Relaxed structures: PdNiGe2

In PdNiGe2, every Ge atom was replaced by Si, In or Sn. Each began in the structure of PdNiGe2, and the atoms and the lattice relaxed within its symmetry.

PdNiSi2 (P21/m), relaxed in PBE (VASP):
{"group": "P2_1/m", "cell": {"a": 5.419, "b": 3.409, "c": 5.928, "beta": 90.45}, "sites": [["Ni", "2e", 0.4924, 0.25, 0.6897], ["Pd", "2e", 0.0038, 0.75, 0.1953], ["Si", "2e", 0.2028, 0.75, 0.5767], ["Si", "2e", 0.3398, 0.25, 0.0785]]}

PdNiSi2 (P21/m), held on the lattice of PdNiGe2, relaxed in PBE (VASP):
{"group": "P2_1/m", "cell": {"a": 5.609, "b": 3.552, "c": 6.103, "beta": 90.27}, "sites": [["Ni", "2e", 0.4974, 0.25, 0.6955], ["Pd", "2e", 0.0028, 0.25, 0.8002], ["Si", "2e", 0.2087, 0.75, 0.5782], ["Si", "2e", 0.3354, 0.25, 0.0777]]}
